Monoclinic Y2Sc2GaN5 from first principles

This crystal was modelled from Y2Sc2InN5 (C2/m; itself made from ScN by substitution) by replacing In by Ga.

How was it computed?
We optimised the atoms and lattice with plane-wave r2SCAN in VASP, keeping the symmetry. For comparison we relaxed it with PBEsol (VASP) and the machine-learned potential PET-OMAD-S.

Computing times, on virtual CPUs of a shared server
Method | k-points | One run
r2SCAN (VASP) | 8×8×8 | 4 min on 8 CPUs
PBEsol (VASP) | 8×8×8 | 6.7 min on 2 CPUs
SCAN (VASP) | 8×8×8 | 3.1 min on 12 CPUs
PET-OMAD-S | n/a | under 1 s on 1 CPU
One run is the wall time to compute the 10-atom cell from scratch, at fixed geometry with those k-points, plus any analysis of its bands, orbitals and charges, which differs between methods.

A machine-learned potential finds that this structure, once disturbed, distorts and gains at least 10 meV per atom.

Where are the atoms?
data_Y2Sc2GaN5
_symmetry_space_group_name_H-M 'C2/m'
_symmetry_Int_Tables_number 12
_cell_length_a 10.91
_cell_length_b 3.319
_cell_length_c 8.022
_cell_angle_alpha 90
_cell_angle_beta 120.62
_cell_angle_gamma 90
loop_
_atom_site_label
_atom_site_fract_x
_atom_site_fract_y
_atom_site_fract_z
N1 0.1933 0 0.7769
N2 0.393 0 0.594
N3 0 0 0
Sc1 0.2066 0 0.3118
Y1 0.4048 0 0.1103
Ga1 0 0 0.5

What is known of its stability?
At 0 K, PET-OMAD-S finds it unstable, with imaginary vibration at the zone centre (down to 85i cm⁻¹).

What does the calculation predict?
Band gap (eV): r2SCAN gives 0.93, PBEsol gives 0.43
Formation energy (eV/atom): PBEsol gives −1.521, PET-OMAD-S gives −1.528
Volume per atom (Å³): r2SCAN gives 12.50, PBEsol gives 12.24, PET-OMAD-S gives 12.18
Bulk modulus (GPa): PET-OMAD-S gives 168
Harmonic-mean electron mass (m_e): r2SCAN gives 0.342, PBEsol gives 0.304

In r2SCAN the gap is indirect; the valence edge is mainly N p; the conduction edge is mainly Y d and Sc d.